Relaxed structures: In3GaSe4

One point defect at a time was put into In3GaSe4: Ga vacancy; Se vacancy (site 1 of 4). The perfect cell has 32 atoms. Its lattice was held, and the atoms relaxed.

A neutral Se vacancy (site 1 of 4) in In3GaSe4 (P3m1), 32-atom cell, relaxed in PBE+D3(BJ) (VASP):
{"group": "P3m1", "cell": {"a": 7.925, "c": 16.595}, "sites": [["Ga", "1c", "2/3", "1/3", 0.8294], ["Ga", "3d", 0.1631, 0.3261, 0.8313], ["In", "1a", 0, 0, 0.1651], ["In", "1a", 0, 0, 0.333], ["In", "1c", "2/3", "1/3", 0.6718], ["In", "3d", 0.0003, 0.5002, 0.336], ["In", "3d", 0.1477, 0.2953, 0.6707], ["In", "3d", 0.5, 0, 0.1676], ["Se", "1a", 0, 0, 0.9033], ["Se", "1c", "2/3", "1/3", 0.0871], ["Se", "1c", "2/3", "1/3", 0.4153], ["Se", "3d", 0.0053, 0.5027, 0.5969], ["Se", "3d", 0.1651, 0.3301, 0.4155], ["Se", "3d", 0.1675, 0.3351, 0.0868], ["Se", "3d", 0.5001, 0.0001, 0.8951]]}
